Orthorhombic Mn2NiSn3 from first principles

Mn2NiSn3 was modelled from Fe2CoSn3 (Cmmm) by replacing Co by Ni, then replacing Fe by Mn.

How was it computed?
r2SCAN: meta-GGA DFT (our DFT code), gave the structure
HSE06: hybrid DFT (our DFT code), relaxed for itself
PBEsol: plane-wave DFT (our DFT code), relaxed for itself
PBEsol+SOC: plane-wave DFT (VASP), at the r2SCAN geometry

Computing times, on virtual CPUs of a shared AMD EPYC server
Method | k-points | One run
r2SCAN (our DFT code) | 8×8×8 | 2.5 min on 1 CPU
PBEsol (our DFT code) | 8×8×8 | 81 s on 1 CPU
PBEsol+SOC (VASP) | 8×8×8 | not given
r2SCAN (our DFT code, second run) | 8×8×8 | 78 s on 1 CPU
HSE06 (our DFT code) | 7×7×7 | 58 s on 12 CPUs
PBEsol+DMFT (w2dynamics) | 8×8×8 | not given
One run is the wall time to compute the 6-atom cell from scratch, at fixed geometry with those k-points, plus any analysis of its bands, orbitals and charges, which differs between methods. DMFT's k-points and times are for primitive cells, which can have fewer atoms, and one run covers its bands and all the iterations of its loop.

r2SCAN tends to overstate a metal's moments. The formation energy's elemental references include antiferromagnetic fcc Mn. HSE06 tends to make a metal's bands too wide and its moments too large, so a GGA is often nearer to measurement. The density of states is a broadened average over interpolated bands, and can be 20% or more from the value at the Fermi level itself. The spins were started parallel, and another order may lie lower.

Where are the atoms?
The crystal is orthorhombic (Cmmm). Its primitive cell in extended XYZ format, in Å:
6
Lattice="2.8066 -4.6452 0 2.8066 4.6452 0 0 0 4.4858" pbc="T T T"
Mn 1.403 2.323 0
Mn 1.403 -2.323 0
Ni 0 0 0
Sn 2.807 0 0
Sn 2.807 -3.115 2.243
Sn 2.807 3.115 2.243

What is known of its stability?
At 0 K, PBEsol finds no imaginary vibration at the zone centre.

What does the calculation predict?
Property | Method and value
Formation energy (eV/atom) | r2SCAN gives −0.059, HSE06 gives −0.044, PBEsol gives −0.073
Spin moment per atom (μB) | r2SCAN gives 1.20, HSE06 gives 1.36, PBEsol gives 0.65, PBEsol+SOC gives 0.86
Volume per atom (Å³) | r2SCAN gives 19.49, HSE06 gives 20.44, PBEsol gives 17.55
Bulk modulus (GPa) | r2SCAN gives 61, PBEsol gives 116
Density of states at E_F (states/eV per atom) | r2SCAN gives 0.65, HSE06 gives 0.33, PBEsol gives 0.69, PBEsol+SOC gives 0.90
Shear modulus (GPa) | r2SCAN gives 34, PBEsol gives 53

It has no band gap in r2SCAN, and the states at the Fermi level are mainly Mn d and Sn p. It has none in HSE06 either. Dynamical mean-field theory (PBEsol+DMFT in w2dynamics; U = 6 eV and J = 0.76 eV on Mn d; U = 8.5 eV and J = 0.93 eV on Ni d) describes the paramagnet at 600 K. Such results depend on U and J. The paramagnet is a bad metal, in which d electrons of Mn scatter too strongly to form quasiparticles, so it has no mass enhancement. It has unscreened d moments of up to 2.9 μB.